Relaxed structures: Hf5Zr2N7

The amount of Pb in Hf5Zr2N7 was varied, by putting it in place of one Hf atom (site 2 of 3) in cells of 42 and 14 atoms. In each cell the atoms and the lattice relaxed.

Pb substituting for Hf (site 2 of 3) in Hf5Zr2N7 (R-3m), 20% Pb, relaxed in PBE (Quantum ESPRESSO):
14
Lattice="-3.2604 0 0 1.6302 -2.8236 0 1.6302 0.9412 20.494" pbc="T T T"
Pb -0.131 -0.059 1.269
N -0.131 -1.942 4.161
Zr -0.131 -0.059 5.021
N -1.761 -1.001 6.598
Hf -0.131 -1.942 7.85
N -0.131 -0.059 9.12
Hf 1.5 -1.001 10.414
N -0.131 -1.942 11.738
Hf -0.131 -0.059 13.061
N 1.5 -1.001 14.295
Zr -0.131 -1.942 15.625
N -0.131 -0.059 16.988
Hf 1.5 -1.001 18.401
N 1.5 0.882 19.341

Pb substituting for Hf (site 2 of 3) in Hf5Zr2N7 (R-3m), 20% Pb, relaxed in r2SCAN (VASP):
14
Lattice="-3.243 0 0 1.6215 -2.8085 0 1.6215 0.9362 20.3847" pbc="T T T"
Pb -0.13 -0.059 1.267
N -0.13 -1.931 4.129
Zr -0.13 -0.059 4.988
N -1.751 -0.995 6.57
Hf -0.13 -1.931 7.813
N -0.13 -0.059 9.07
Hf 1.492 -0.995 10.352
N -0.13 -1.931 11.673
Hf -0.13 -0.059 12.99
N 1.492 -0.995 14.203
Zr -0.13 -1.931 15.541
N -0.13 -0.059 16.912
Hf 1.492 -0.995 18.314
N 1.492 0.877 19.242
